Crystal record: AgPS (Pnma)

The starting structure is a calculated one from the Alexandria database (agm002178941).

The geometry is from HSE06 (our DFT code, 420 eV cutoff) under symmetry constraints. Single-point runs followed with MS-B86bl (VASP). Values from r2SCAN (our DFT code) and the machine-learned potential SevenNet-0 follow a separate relaxation.

Computing times, on virtual CPUs of a shared AMD EPYC server
Method | k-points | One run
HSE06 (our DFT code) | 3×9×6 | 2.3 min on 8 CPUs
HSE06 (VASP) | 2×5×3 | not given
r2SCAN (our DFT code) | 3×9×6 | 87 s on 1 CPU
MS-B86bl (VASP) | 3×9×6 | not given
r2SCAN+rVV10 (VASP) | 3×9×6 | not given
HISS (our DFT code) | 2×5×3 | 72 s on 2 CPUs
SevenNet-0 | n/a | under 1 s on 1 CPU
One run is the wall time to compute the 12-atom cell from scratch, at fixed geometry with those k-points, plus any analysis of its bands, orbitals and charges, which differs between methods. Semilocal runs correct the energies, forces and stresses of HSE06 (VASP) and HISS (our DFT code) for a coarse k-mesh, and a single run's time leaves them out.

The formation energy's elemental references include orthorhombic P and the S8 molecule. MS-B86bl is a meta-GGA “made simple”, meant for molecules on metals. MS-B86bl typically makes a semiconductor's gap 0.8 eV too narrow.

Band gap (eV): HSE06 gives 0.86, r2SCAN gives 0.36, MS-B86bl gives 0.41
Formation energy (eV/atom): HSE06 gives −0.168, r2SCAN gives −0.175, SevenNet-0 gives −0.116
Volume per atom (Å³): HSE06 gives 21.01, r2SCAN gives 20.80, SevenNet-0 gives 21.87
Bulk modulus (GPa): SevenNet-0 gives 36
Shear modulus (GPa): SevenNet-0 gives 8
Debye temperature from elasticity (K): SevenNet-0 gives 162

In HSE06 the gap is indirect; the valence edge is mainly S p and Ag d; the conduction edge is mainly P p and P s. PBEsol in our DFT code disagrees on the Debye temperature from elasticity, giving 260 K. The hybrid HISS in our DFT code disagrees on the band gap, giving 1.24 eV.

At 0 K, PBEsol in our DFT code finds no imaginary vibration at the zone centre.

Orthorhombic, Pnma (No. 62), with a = 12.016 Å, b = 3.546 Å, c = 5.916 Å
P 4c (0.0018, 1/4, 0.376)
S 4c (0.3446, 1/4, 0.266)
Ag 4c (0.1481, 1/4, 0.089)